Crystal record: Co2Pt2CuPdZn2 (Pmm2)

This crystal was built from CoPtPdZn (Pmm2; itself made from CoPt by substitution) by making a 1 + 1 superlattice of Pd and Cu (001) planes (on the ordered crystal's own axes).

We optimised the atoms and lattice with plane-wave PBE, keeping the symmetry. We then ran r2SCAN on the result. For comparison we relaxed it with the machine-learned potential PET-OMat-S.

Computing times, on virtual CPUs of a shared Intel Xeon (Granite Rapids) server
Method | k-points | One run
PBE | 15×11×4 | 87 s on 16 CPUs
r2SCAN | 15×11×4 | 3.3 min on 8 CPUs
PET-OMat-S | n/a | under 1 s on 1 CPU
One run is the wall time to compute the 8-atom cell from scratch, at fixed geometry with those k-points, plus any analysis of its bands, orbitals and charges, which differs between methods.

The density of states is a broadened average over interpolated bands, and can be 20% or more from the value at the Fermi level itself. Bulk Co2Pt2CuPdZn2 (1 + 1 superlattice) was computed with parallel spins. At its relaxed geometry under PBE, the lower of two antiparallel starts ends within 15 meV per magnetic atom, so the true order is left open.

The crystal is orthorhombic (Pmm2). Its primitive cell in JSON:
{"lattice_angstrom": [[2.7501, 0.0, 0.0], [0.0, 3.6522, 0.0], [0.0, 0.0, 10.8675]], "species": ["Co", "Co", "Zn", "Zn", "Cu", "Pd", "Pt", "Pt"], "fractional": [[0.0, 0.0, 0.2538], [0.0, 0.0, 0.7439], [0.0, 0.0, 0.4926], [0.0, 0.0, 0.0008], [0.5, 0.5, 0.3743], [0.5, 0.5, 0.8747], [0.5, 0.5, 0.1369], [0.5, 0.5, 0.623]]}

At 0 K, PET-OMat-S finds it unstable, with imaginary vibration in a supercell of 64 atoms (down to 42i cm⁻¹).

Property | PBE | PET-OMat-S | r2SCAN
Formation energy (eV/atom) | −0.171 | −0.184 | n/a
Spin moment per atom (μB) | 0.52 | n/a | 0.58
Volume per atom (Å³) | 13.64 | 13.59 | n/a
Bulk modulus (GPa) | n/a | 160 | n/a
Density of states within 0.4 eV of E_F (states/eV per atom) | 0.88 | n/a | 0.51

It has no band gap in PBE, and the states at the Fermi level are mainly Co d.